Relaxed structures: ScZrRuIn

In ScZrRuIn, one Sc atom in 8 was replaced by Ti, Nb or Hf. All runs used one cell of 32 atoms, in which the atoms and the lattice relaxed.

ScZrRuIn (P4mm), relaxed in r2SCAN+D3(BJ)-ATM:
{"group": "P4mm", "cell": {"a": 3.238, "c": 7.359}, "sites": [["In", "1b", 0.5, 0.5, 0.282], ["Ru", "1b", 0.5, 0.5, 0.7918], ["Sc", "1a", 0, 0, 0.0005], ["Zr", "1a", 0, 0, 0.5707]]}

Ti substituting for Sc in ScZrRuIn (P4mm), 1 in 8, relaxed in r2SCAN:
{"group": "I4mm", "cell": {"a": 9.139, "c": 14.82}, "sites": [["In", "8d", 0, 0.2443, 0.8604], ["In", "8d", 0, 0.2501, 0.3592], ["Ru", "8d", 0, 0.2457, 0.1015], ["Ru", "8d", 0, 0.2509, 0.6033], ["Sc", "2a", 0, 0, 0.5006], ["Sc", "4b", 0, 0.5, 0.4997], ["Sc", "8c", 0.2491, 0.2491, 0.9994], ["Ti", "2a", 0, 0, 0.0093], ["Zr", "2a", 0, 0, 0.2152], ["Zr", "2a", 0, 0, 0.7129], ["Zr", "4b", 0, 0.5, 0.2152], ["Zr", "8c", 0.2498, 0.2498, 0.2143]]}

Ti substituting for Sc in ScZrRuIn (P4mm), 1 in 8, relaxed in PBEsol:
{"group": "I4mm", "cell": {"a": 9.059, "c": 14.661}, "sites": [["In", "8d", 0, 0.2448, 0.8606], ["In", "8d", 0, 0.2501, 0.3593], ["Ru", "8d", 0, 0.2463, 0.1014], ["Ru", "8d", 0, 0.2508, 0.6034], ["Sc", "2a", 0, 0, 0.5004], ["Sc", "4b", 0, 0.5, 0.4998], ["Sc", "8c", 0.2492, 0.2492, 0.9991], ["Ti", "2a", 0, 0, 0.0083], ["Zr", "2a", 0, 0, 0.2151], ["Zr", "2a", 0, 0, 0.7131], ["Zr", "4b", 0, 0.5, 0.2152], ["Zr", "8c", 0.2497, 0.2497, 0.2144]]}

Ti substituting for Sc in ScZrRuIn (P4mm), 1 in 8, relaxed in r2SCAN+D3(BJ)-ATM:
{"group": "I4mm", "cell": {"a": 9.091, "c": 14.847}, "sites": [["In", "8d", 0, 0.2441, 0.8603], ["In", "8d", 0, 0.2503, 0.3591], ["Ru", "8d", 0, 0.2456, 0.1017], ["Ru", "8d", 0, 0.251, 0.6034], ["Sc", "2a", 0, 0, 0.5005], ["Sc", "4b", 0, 0.5, 0.4997], ["Sc", "8c", 0.249, 0.249, 0.9995], ["Ti", "2a", 0, 0, 0.0095], ["Zr", "2a", 0, 0, 0.2152], ["Zr", "2a", 0, 0, 0.7125], ["Zr", "4b", 0, 0.5, 0.2153], ["Zr", "8c", 0.25, 0.25, 0.214]]}

Nb substituting for Sc in ScZrRuIn (P4mm), 1 in 8, relaxed in r2SCAN:
{"group": "I4mm", "cell": {"a": 9.098, "c": 15.042}, "sites": [["In", "8d", 0, 0.2439, 0.8591], ["In", "8d", 0, 0.2511, 0.3587], ["Nb", "2a", 0, 0, 0.0096], ["Ru", "8d", 0, 0.2474, 0.1034], ["Ru", "8d", 0, 0.2508, 0.6035], ["Sc", "2a", 0, 0, 0.5002], ["Sc", "4b", 0, 0.5, 0.0009], ["Sc", "8c", 0.2494, 0.2494, 0.9998], ["Zr", "2a", 0, 0, 0.215], ["Zr", "2a", 0, 0, 0.7101], ["Zr", "4b", 0, 0.5, 0.2151], ["Zr", "8c", 0.25, 0.25, 0.2137]]}

Nb substituting for Sc in ScZrRuIn (P4mm), 1 in 8, relaxed in PBEsol:
{"group": "I4mm", "cell": {"a": 9.021, "c": 14.881}, "sites": [["In", "8d", 0, 0.2447, 0.8594], ["In", "8d", 0, 0.2507, 0.3588], ["Nb", "2a", 0, 0, 0.0078], ["Ru", "8d", 0, 0.2481, 0.1034], ["Ru", "8d", 0, 0.2507, 0.6037], ["Sc", "2a", 0, 0, 0.5004], ["Sc", "4b", 0, 0.5, 0.0007], ["Sc", "8c", 0.2494, 0.2494, 0.9996], ["Zr", "2a", 0, 0, 0.2143], ["Zr", "2a", 0, 0, 0.7109], ["Zr", "4b", 0, 0.5, 0.2153], ["Zr", "8c", 0.2499, 0.2499, 0.2138]]}

Nb substituting for Sc in ScZrRuIn (P4mm), 1 in 8, relaxed in r2SCAN+D3(BJ)-ATM:
{"group": "I4mm", "cell": {"a": 9.082, "c": 14.932}, "sites": [["In", "8d", 0, 0.2444, 0.8594], ["In", "8d", 0, 0.2509, 0.359], ["Nb", "2a", 0, 0, 0.0084], ["Ru", "8d", 0, 0.2477, 0.103], ["Ru", "8d", 0, 0.2508, 0.6033], ["Sc", "2a", 0, 0, 0.5001], ["Sc", "4b", 0, 0.5, 0.0005], ["Sc", "8c", 0.2495, 0.2495, 0.9995], ["Zr", "2a", 0, 0, 0.2151], ["Zr", "2a", 0, 0, 0.711], ["Zr", "4b", 0, 0.5, 0.2155], ["Zr", "8c", 0.2499, 0.2499, 0.2141]]}

Hf substituting for Sc in ScZrRuIn (P4mm), 1 in 8, spin-polarized, relaxed in r2SCAN:
{"group": "I4mm", "cell": {"a": 9.128, "c": 15.026}, "sites": [["Hf", "2a", 0, 0, 0.0034], ["In", "8d", 0, 0.2492, 0.858], ["In", "8d", 0, 0.2504, 0.3582], ["Ru", "8d", 0, 0.2482, 0.1038], ["Ru", "8d", 0, 0.2504, 0.605], ["Sc", "2a", 0, 0, 0.5013], ["Sc", "4b", 0, 0.5, 0.0012], ["Sc", "8c", 0.2492, 0.2492, 0.5004], ["Zr", "2a", 0, 0, 0.2149], ["Zr", "2a", 0, 0, 0.7133], ["Zr", "4b", 0, 0.5, 0.2144], ["Zr", "8c", 0.2499, 0.2499, 0.7136]]}

Hf substituting for Sc in ScZrRuIn (P4mm), 1 in 8, spin-polarized, relaxed in PBEsol:
{"group": "I4mm", "cell": {"a": 9.076, "c": 14.748}, "sites": [["Hf", "2a", 0, 0, 0.0025], ["In", "8d", 0, 0.2498, 0.8585], ["In", "8d", 0, 0.2502, 0.3587], ["Ru", "8d", 0, 0.2488, 0.1035], ["Ru", "8d", 0, 0.2503, 0.6043], ["Sc", "2a", 0, 0, 0.5009], ["Sc", "4b", 0, 0.5, 0.0005], ["Sc", "8c", 0.2492, 0.2492, 0.4998], ["Zr", "2a", 0, 0, 0.2153], ["Zr", "2a", 0, 0, 0.7144], ["Zr", "4b", 0, 0.5, 0.2146], ["Zr", "8c", 0.25, 0.25, 0.7143]]}

Hf substituting for Sc in ScZrRuIn (P4mm), 1 in 8, spin-polarized, relaxed in r2SCAN+D3(BJ)-ATM:
{"group": "I4mm", "cell": {"a": 9.103, "c": 14.953}, "sites": [["Hf", "2a", 0, 0, 0.0029], ["In", "8d", 0, 0.2494, 0.8582], ["In", "8d", 0, 0.2504, 0.3584], ["Ru", "8d", 0, 0.2483, 0.1037], ["Ru", "8d", 0, 0.2504, 0.6048], ["Sc", "2a", 0, 0, 0.501], ["Sc", "4b", 0, 0.5, 0.0009], ["Sc", "8c", 0.2491, 0.2491, 0.5002], ["Zr", "2a", 0, 0, 0.2151], ["Zr", "2a", 0, 0, 0.7137], ["Zr", "4b", 0, 0.5, 0.2147], ["Zr", "8c", 0.2499, 0.2499, 0.7138]]}
